Relaxed structures: WO3

In strained WO3, one W atom in 8 was replaced by Nb or Ta. All runs used one cell of 32 atoms, in which the atoms and the lattice normal to the strained plane relaxed.

WO3 (Pmmn), under -1% of biaxial strain in the (100) plane, relaxed in PBEsol:
{"group": "Pmmn", "origin": 2, "cell": {"a": 5.284, "b": 5.355, "c": 3.875}, "sites": [["O", "2b", 0.25, 0.75, 0.5133], ["O", "4c", 0, 0, 0], ["W", "2b", 0.25, 0.75, 0.059]]}

Nb substituting for W in WO3 (Pmmn), under -1% of biaxial strain in the (100) plane, 1 in 8, spin-polarized, relaxed in PBEsol:
{"group": "Imm2", "cell": {"a": 10.568, "b": 10.798, "c": 7.749}, "sites": [["Nb", "2a", 0, 0, 0.467], ["O", "2a", 0, 0, 0.2339], ["O", "2a", 0, 0, 0.7428], ["O", "2b", 0, 0.5, 0.2459], ["O", "2b", 0, 0.5, 0.746], ["O", "8e", 0.124, 0.3747, 0.0021], ["O", "8e", 0.1251, 0.1251, 0.9956], ["O", "8e", 0.1255, 0.3763, 0.5022], ["O", "8e", 0.1278, 0.129, 0.4997], ["O", "8e", 0.249, 0.2491, 0.2574], ["W", "2a", 0, 0, 0.9708], ["W", "2b", 0, 0.5, 0.4732], ["W", "2b", 0, 0.5, 0.9732], ["W", "8e", 0.2498, 0.2498, 0.5298]]}

Ta substituting for W in WO3 (Pmmn), under -1% of biaxial strain in the (100) plane, 1 in 8, spin-polarized, relaxed in PBEsol:
{"group": "Imm2", "cell": {"a": 10.568, "b": 10.803, "c": 7.749}, "sites": [["O", "2a", 0, 0, 0.2333], ["O", "2a", 0, 0, 0.7436], ["O", "2b", 0, 0.5, 0.2457], ["O", "2b", 0, 0.5, 0.7458], ["O", "8e", 0.124, 0.3747, 0.0018], ["O", "8e", 0.1253, 0.1253, 0.9949], ["O", "8e", 0.1255, 0.3762, 0.502], ["O", "8e", 0.1278, 0.1289, 0.5002], ["O", "8e", 0.2486, 0.2488, 0.2571], ["Ta", "2a", 0, 0, 0.4703], ["W", "2a", 0, 0, 0.9734], ["W", "2b", 0, 0.5, 0.473], ["W", "2b", 0, 0.5, 0.9731], ["W", "8e", 0.2499, 0.2499, 0.5294]]}
